Relaxed structures: Sn2GeSiO8

One point defect at a time was put into Sn2GeSiO8: O vacancy (next to 1 Si and 2 Sn); Sn vacancy; H interstitial. The perfect cell has 24 atoms. Its lattice was held, and the atoms relaxed.

Sn2GeSiO8 (Cmmm), relaxed in PBE (VASP):
{"group": "Cmmm", "cell": {"a": 6.427, "b": 6.566, "c": 6.07}, "sites": [["Ge", "2b", 0, 0.5, 0], ["O", "4g", 0.2076, 0, 0], ["O", "4h", 0.219, 0, 0.5], ["O", "8n", 0, 0.3206, 0.2627], ["Si", "2c", 0, 0.5, 0.5], ["Sn", "4k", 0, 0, 0.2547]]}

A neutral O vacancy (next to 1 Si and 2 Sn) in Sn2GeSiO8 (Cmmm), 24-atom cell, relaxed in PBE (VASP):
{"group": "Imm2", "cell": {"a": 6.566, "b": 12.141, "c": 6.427}, "sites": [["Ge", "4d", 0, 0.249, 0.5035], ["O", "2a", 0, 0, 0.2141], ["O", "2a", 0, 0, 0.778], ["O", "2b", 0, 0.5, 0.779], ["O", "4d", 0, 0.2474, 0.2088], ["O", "4d", 0, 0.2583, 0.7969], ["O", "8e", 0.1766, 0.3865, 0.48], ["O", "8e", 0.178, 0.1188, 0.5021], ["Si", "2a", 0, 0, 0.4966], ["Si", "2b", 0, 0.5, 0.525], ["Sn", "4d", 0, 0.1243, 0.9922], ["Sn", "4d", 0, 0.3875, 0.0293]]}

A neutral Sn vacancy in Sn2GeSiO8 (Cmmm), 24-atom cell, spin-polarized, relaxed in PBE (VASP):
23
Lattice="6.427 0 0 0 -6.5659 0 -3.2135 3.283 -6.0704" pbc="T T T"
O -1.886 -3.283 -6.002
O 1.886 -3.283 -6.002
Ge 0 -3.283 -5.829
Sn 0 0 -4.731
O 3.213 -1.212 -4.457
O 3.213 1.212 -4.457
O 0 -2.078 -4.435
O 0 2.078 -4.435
Sn 3.213 -3.283 -4.322
Si 3.213 0 -3.25
O -1.386 0 -3.118
O 1.386 0 -3.118
Si 0 -3.283 -2.971
O 1.716 -3.283 -2.973
O 4.711 -3.283 -2.973
O 0 -4.484 -1.621
O 0 -2.082 -1.621
O 3.213 -0.799 -1.606
Sn 0 0 -1.556
O 3.213 0.799 -1.606
Ge 0 -3.283 -0.056
O 1.8 -3.283 -0.081
O 4.627 -3.283 -0.081

A neutral H interstitial in Sn2GeSiO8 (Cmmm), 24-atom cell, relaxed in PBE (VASP):
25
Lattice="6.427 0 0 0 -6.5659 0 -3.2135 3.283 -6.0704" pbc="T T T"
O 1.373 -0.042 -6.066
O 1.962 3.167 -6.057
Sn 3.326 -3.56 -4.522
O 0.162 -2.133 -4.487
Sn -0.017 -0.004 -4.534
O -0.002 2.075 -4.503
O 3.316 0.999 -4.415
H 2.091 -1.494 -4.331
O 3.077 -1.397 -4.314
O 1.868 -3.43 -3.062
Si 0.068 -3.341 -3.086
O 4.694 -3.28 -3.052
O -1.394 -0.165 -3.03
O 1.447 -0.015 -3.043
Si 3.256 -0.04 -2.943
O 0.002 -4.534 -1.709
O 0.104 -2.145 -1.688
O 3.311 -5.433 -1.585
Sn 3.263 -3.313 -1.559
O 3.216 -1.217 -1.556
Sn 0.048 -0.042 -1.557
Ge 0.035 -3.317 -0.175
O 1.39 -6.556 -0.002
O 1.898 -3.433 -0.022
Ge 3.282 -0.029 -0.001
